Relaxed structures: Ni3Bi

In Ni3Bi, every Ni atom was replaced by Co, Cu, Pd or Au. Each began in the structure of Ni3Bi, and the atoms and the lattice relaxed within its symmetry.

Ni3Bi (I4/mmm), relaxed in r2SCAN (our DFT code):
{"group": "I4/mmm", "cell": {"a": 3.813, "c": 7.456}, "sites": [["Bi", "2b", 0, 0, 0.5], ["Ni", "2a", 0, 0, 0], ["Ni", "4d", 0, 0.5, 0.25]]}

Ni3Bi (I4/mmm), relaxed in LDA (GPAW):
{"group": "I4/mmm", "cell": {"a": 3.754, "c": 7.311}, "sites": [["Bi", "2b", 0, 0, 0.5], ["Ni", "2a", 0, 0, 0], ["Ni", "4d", 0, 0.5, 0.25]]}

Co3Bi (I4/mmm), spin-polarized, relaxed in PBEsol (our DFT code):
{"group": "I4/mmm", "cell": {"a": 3.804, "c": 7.229}, "sites": [["Bi", "2b", 0, 0, 0.5], ["Co", "2a", 0, 0, 0], ["Co", "4d", 0, 0.5, 0.25]]}

Cu3Bi (I4/mmm), unstable to distortion according to a learned potential, relaxed in LDA (GPAW):
{"group": "I4/mmm", "cell": {"a": 3.895, "c": 7.816}, "sites": [["Bi", "2b", 0, 0, 0.5], ["Cu", "2a", 0, 0, 0], ["Cu", "4d", 0, 0.5, 0.25]]}

Cu3Bi (I4/mmm), unstable to distortion according to a learned potential, relaxed in HSE06 (our DFT code):
{"group": "I4/mmm", "cell": {"a": 4.021, "c": 7.996}, "sites": [["Bi", "2b", 0, 0, 0.5], ["Cu", "2a", 0, 0, 0], ["Cu", "4d", 0, 0.5, 0.25]]}

Pd3Bi (I4/mmm), relaxed in r2SCAN (our DFT code):
{"group": "I4/mmm", "cell": {"a": 4.117, "c": 8.168}, "sites": [["Bi", "2b", 0, 0, 0.5], ["Pd", "2a", 0, 0, 0], ["Pd", "4d", 0, 0.5, 0.25]]}

Pd3Bi (I4/mmm), relaxed in PBEsol (our DFT code):
{"group": "I4/mmm", "cell": {"a": 4.079, "c": 8.115}, "sites": [["Bi", "2b", 0, 0, 0.5], ["Pd", "2a", 0, 0, 0], ["Pd", "4d", 0, 0.5, 0.25]]}

Pd3Bi (I4/mmm), relaxed in HSE06 (our DFT code):
{"group": "I4/mmm", "cell": {"a": 4.098, "c": 8.171}, "sites": [["Bi", "2b", 0, 0, 0.5], ["Pd", "2a", 0, 0, 0], ["Pd", "4d", 0, 0.5, 0.25]]}

Au3Bi (I4/mmm), unstable to distortion according to a learned potential, relaxed in HSE06 (our DFT code):
{"group": "I4/mmm", "cell": {"a": 4.305, "c": 8.801}, "sites": [["Au", "2a", 0, 0, 0], ["Au", "4d", 0, 0.5, 0.25], ["Bi", "2b", 0, 0, 0.5]]}

Cu3Bi (I4/mmm), held on the lattice of Ni3Bi, relaxed in r2SCAN (our DFT code):
{"group": "I4/mmm", "cell": {"a": 3.813, "c": 7.456}, "sites": [["Bi", "2b", 0, 0, 0.5], ["Cu", "2a", 0, 0, 0], ["Cu", "4d", 0, 0.5, 0.25]]}

Cu3Bi (I4/mmm), held on the lattice of Ni3Bi, relaxed in PBEsol (our DFT code):
{"group": "I4/mmm", "cell": {"a": 3.79, "c": 7.45}, "sites": [["Bi", "2b", 0, 0, 0.5], ["Cu", "2a", 0, 0, 0], ["Cu", "4d", 0, 0.5, 0.25]]}

Cu3Bi (I4/mmm), held on the lattice of Ni3Bi, relaxed in HSE06 (our DFT code) (doubtful: it relaxed to a cell whose proportions differ from the given one's by over 8%):
{"group": "I4/mmm", "cell": {"a": 3.923, "c": 6.967}, "sites": [["Bi", "2b", 0, 0, 0.5], ["Cu", "2a", 0, 0, 0], ["Cu", "4d", 0, 0.5, 0.25]]}
